Relaxed structures: NbP

In strained NbP, one P atom in 18 (site 1 of 2) was replaced by Si or Sn. All runs used one cell of 36 atoms, in which the atoms and the lattice normal to the strained plane relaxed.

NbP (Imm2), under -3% of biaxial strain in the (100) plane, relaxed in PBE (Quantum ESPRESSO):
{"group": "Imm2", "cell": {"a": 3.242, "b": 3.442, "c": 11.09}, "sites": [["Nb", "2a", 0, 0, 0.5002], ["Nb", "2b", 0, 0.5, 0.7516], ["P", "2a", 0, 0, 0.0806], ["P", "2b", 0, 0.5, 0.3328]]}

Si substituting for P (site 1 of 2) in NbP (Imm2), under -3% of biaxial strain in the (100) plane, 1 in 18, relaxed in PBE (Quantum ESPRESSO):
{"group": "Imm2", "cell": {"a": 9.727, "b": 10.357, "c": 11.09}, "sites": [["Nb", "2a", 0, 0, 0.8329], ["Nb", "2b", 0, 0.5, 0.084], ["Nb", "4c", 0.1663, 0.5, 0.3332], ["Nb", "4c", 0.1683, 0, 0.5866], ["Nb", "4d", 0, 0.166, 0.0856], ["Nb", "4d", 0, 0.3335, 0.8338], ["Nb", "8e", 0.1665, 0.3336, 0.5851], ["Nb", "8e", 0.1688, 0.1694, 0.3328], ["P", "2b", 0, 0.5, 0.6664], ["P", "4c", 0.1662, 0, 0.1685], ["P", "4c", 0.1676, 0.5, 0.9136], ["P", "4d", 0, 0.166, 0.665], ["P", "4d", 0, 0.3326, 0.4138], ["P", "8e", 0.166, 0.3334, 0.1659], ["P", "8e", 0.166, 0.1656, 0.9142], ["Si", "2a", 0, 0, 0.4118]]}

Sn substituting for P (site 1 of 2) in NbP (Imm2), under -3% of biaxial strain in the (100) plane, 1 in 18, relaxed in PBE (Quantum ESPRESSO):
{"group": "Imm2", "cell": {"a": 9.727, "b": 10.453, "c": 11.09}, "sites": [["Nb", "2a", 0, 0, 0.8333], ["Nb", "2b", 0, 0.5, 0.0828], ["Nb", "4c", 0.1661, 0.5, 0.3335], ["Nb", "4c", 0.1736, 0, 0.5918], ["Nb", "4d", 0, 0.1643, 0.0873], ["Nb", "4d", 0, 0.3327, 0.8347], ["Nb", "8e", 0.1655, 0.3332, 0.5851], ["Nb", "8e", 0.1767, 0.177, 0.3302], ["P", "2b", 0, 0.5, 0.667], ["P", "4c", 0.1679, 0.5, 0.9131], ["P", "4c", 0.1691, 0, 0.1696], ["P", "4d", 0, 0.1647, 0.6657], ["P", "4d", 0, 0.3321, 0.4125], ["P", "8e", 0.1644, 0.1627, 0.9156], ["P", "8e", 0.1645, 0.3338, 0.1645], ["Sn", "2a", 0, 0, 0.4065]]}
